Zr3Pb3C4Ge2 (P3m1)

This crystal was modelled from Sn3Si3C4Ge2 (P3m1; itself made from SiC by substitution) by replacing Si by Pb, then replacing Sn by Zr.

Structure relaxed by r2SCAN+rVV10 in the program VASP. Also run on that structure: LDA (GPAW). Relaxed separately: rev-vdW-DF2 (Quantum ESPRESSO).

Computing times, on virtual CPUs of a shared Intel Xeon server
Method | k-points | One run
r2SCAN+rVV10 (VASP) | 9×9×1 | not given
rev-vdW-DF2 (Quantum ESPRESSO) | 9×9×1 | 2.5 min on 8 CPUs
LDA (GPAW) | 9×9×1 | not given
r2SCAN+rVV10 (VASP, second run) | 9×9×1 | not given
One run is the wall time to compute the 12-atom cell from scratch, at fixed geometry with those k-points, plus any analysis of its bands, orbitals and charges, which differs between methods.

A machine-learned potential finds that this structure, once disturbed, distorts and gains at least 82 meV per atom. The formation energy's elemental references include diamond-cubic C. The density of states is a broadened average over interpolated bands, and can be 20% or more from the value at the Fermi level itself.

The crystal is trigonal (P3m1). Its primitive cell in extended XYZ format, in Å:
12
Lattice="3.6328 0 0 -1.8164 3.1461 0 0 0 21.2034" pbc="T T T"
C 0 0 0.28
C 0 2.097 3.398
C 0 0 10.897
C 0 2.097 13.843
Pb 0 0 2.543
Pb 0 2.097 5.668
Pb 1.816 1.049 20.623
Ge 1.816 1.049 7.47
Ge 1.816 1.049 17.906
Zr 1.816 1.049 10.25
Zr 0 0 13.12
Zr 0 2.097 15.921

Property | r2SCAN+rVV10 | rev-vdW-DF2 | LDA
Formation energy (eV/atom) | 0.445 | 0.499 | n/a
Volume per atom (Å³) | 20.19 | 20.45 | n/a
Density of states within 0.4 eV of E_F (states/eV per atom) | 0.36 | 0.42 | 0.41

It has no band gap in r2SCAN+rVV10.

In r2SCAN+rVV10 it is unstable against its elements.